Relaxed structures: NiHgAl4

Films of NiHgAl4 with (11-20) faces were cut to different thicknesses. Each has the bulk's composition, and bare surfaces. Indices refer to the conventional cell of the ordered crystal (R-3m). The in-plane lattice was held at the bulk's, and all atoms relaxed.

The (11-20) surface of NiHgAl4 (R-3m), 4.1 Å film, relaxed in PBEsol (VASP):
12
Lattice="7.4058 0 0 -2.3072 6.7777 0 0 0 15.0668" pbc="T T F"
Hg 3.703 0 6.241
Al 3.933 2.764 6.461
Al 1.166 4.014 6.461
Al 6.216 1.002 6.572
Al -1.117 5.776 6.572
Ni -1.154 3.389 6.761
Ni 0 0 8.306
Al 0.036 2.387 8.495
Al 5.062 4.391 8.495
Al 2.319 0.625 8.605
Al 2.779 6.152 8.605
Hg 2.549 3.389 8.825

The (11-20) surface of NiHgAl4 (R-3m), 6.2 Å film, relaxed in PBEsol (VASP):
18
Lattice="7.4058 0 0 -2.3072 6.7777 0 0 0 17.1335" pbc="T T F"
Hg 3.703 0 6.301
Al 3.981 2.796 6.309
Al 1.118 3.981 6.309
Al 6.375 0.997 6.591
Ni -1.154 3.389 6.595
Al -1.277 5.781 6.591
Ni 0 0 8.567
Al 2.278 0.727 8.567
Al -0.065 2.555 8.567
Hg 2.549 3.389 8.567
Al 5.164 4.223 8.567
Al 2.821 6.051 8.567
Al 6.375 0.997 10.543
Ni -1.154 3.389 10.539
Al -1.277 5.781 10.543
Hg 3.703 0 10.833
Al 3.981 2.796 10.825
Al 1.118 3.981 10.825

The (11-20) surface of NiHgAl4 (R-3m), 8.3 Å film, relaxed in PBEsol (VASP):
24
Lattice="7.4058 0 0 -2.3072 6.7777 0 0 0 19.2003" pbc="T T F"
Hg 3.703 0 6.286
Al 3.967 2.801 6.404
Al 1.132 3.976 6.404
Al 6.314 1.044 6.625
Al -1.216 5.734 6.625
Ni -1.154 3.389 6.678
Al 2.211 0.79 8.426
Al 2.887 5.987 8.426
Ni 0 0 8.499
Al -0.077 2.528 8.646
Al 5.175 4.25 8.646
Hg 2.549 3.389 8.684
Hg 3.703 0 10.516
Al 6.329 0.861 10.554
Al -1.23 5.916 10.554
Ni -1.154 3.389 10.701
Al 4.041 2.599 10.774
Al 1.058 4.179 10.774
Ni 0 0 12.522
Al -0.062 2.345 12.576
Al 5.161 4.432 12.576
Al 2.286 0.588 12.797
Al 2.813 6.19 12.797
Hg 2.549 3.389 12.914
